Orthorhombic HfAuNiCu from first principles

This crystal was built from HfRhNiCu (Pmmm) by replacing Rh by Au.

Our DFT code relaxed the cell in r2SCAN, with our DFT code's soft PAW datasets, plane waves to 500 eV, Gaussian smearing of 0.1 eV. That geometry also served for the hybrid HSE06 (our DFT code). A copy was also relaxed with PBEsol (our DFT code) and MS-PBEl (VASP).

Computing times, on virtual CPUs of a shared AMD EPYC server
Method | k-points | One run
r2SCAN (our DFT code) | 10×10×10 | 74 s on 1 CPU
r2SCAN (VASP) | 10×10×10 | not given
PBEsol (our DFT code) | 10×10×10 | 48 s on 1 CPU
r2SCAN+rVV10 (our DFT code) | 10×10×10 | 51 s on 1 CPU
MS-PBEl (VASP) | 10×10×10 | not given
HSE06 (our DFT code) | 8×8×8 | 40 s on 4 CPUs
PBEsol+DMFT (w2dynamics) | 12×12×12 | not given
One run is the wall time to compute the 4-atom cell from scratch, at fixed geometry with those k-points, plus any analysis of its bands, orbitals and charges, which differs between methods. DMFT's k-points and times are for primitive cells, which can have fewer atoms, and one run covers its bands and all the iterations of its loop.

A machine-learned potential finds that this structure, once disturbed, distorts and gains at least 127 meV per atom. The properties listed below are for a state with no moment on Ni. The Fermi velocity is from interpolated bands, which at times puts it 10 to 20% too low. HSE06 tends to make a metal's bands too wide and its moments too large, so a GGA is often nearer to measurement. MS-PBEl is a meta-GGA “made simple”, meant for molecules on metals. The density of states is a broadened average over interpolated bands, and can be 20% or more from the value at the Fermi level itself.

The crystal is orthorhombic (Pmmm). Its primitive cell in JSON:
{"lattice_angstrom": [[3.8149, 0.0, 0.0], [0.0, 4.2798, 0.0], [0.0, 0.0, 3.7056]], "species": ["Ni", "Cu", "Au", "Hf"], "fractional": [[0.5, 0.0, 0.5], [0.0, 0.5, 0.5], [0.5, 0.5, 0.0], [0.0, 0.0, 0.0]]}

At 0 K, PBEsol finds no imaginary vibration at the zone centre.

Property | r2SCAN | HSE06 | PBEsol | MS-PBEl
Formation energy (eV/atom) | −0.153 | n/a | −0.180 | −0.218
Volume per atom (Å³) | 15.13 | n/a | 14.86 | 14.92
Bulk modulus (GPa) | n/a | n/a | 164 | n/a
Density of states at E_F (states/eV per atom) | 0.95 | 0.66 | 1.02 | 0.96
Highest phonon at Γ (cm⁻¹) | n/a | n/a | 199 | n/a
Mean Fermi velocity (10⁵ m/s) | 2.9 | 3.9 | 2.7 | 2.8

It has no band gap in r2SCAN. It has none in HSE06 either. The machine-learned potential PET-OMat-S has no result, as it relaxes the crystal to another structure. Dynamical mean-field theory (PBEsol+DMFT in w2dynamics; U = 8.5 eV and J = 0.93 eV on Ni d) describes the paramagnet at 600 K. Such results depend on U and J. The paramagnet is a Fermi liquid. It has a mass enhancement of 1.1 and no large unscreened d moment.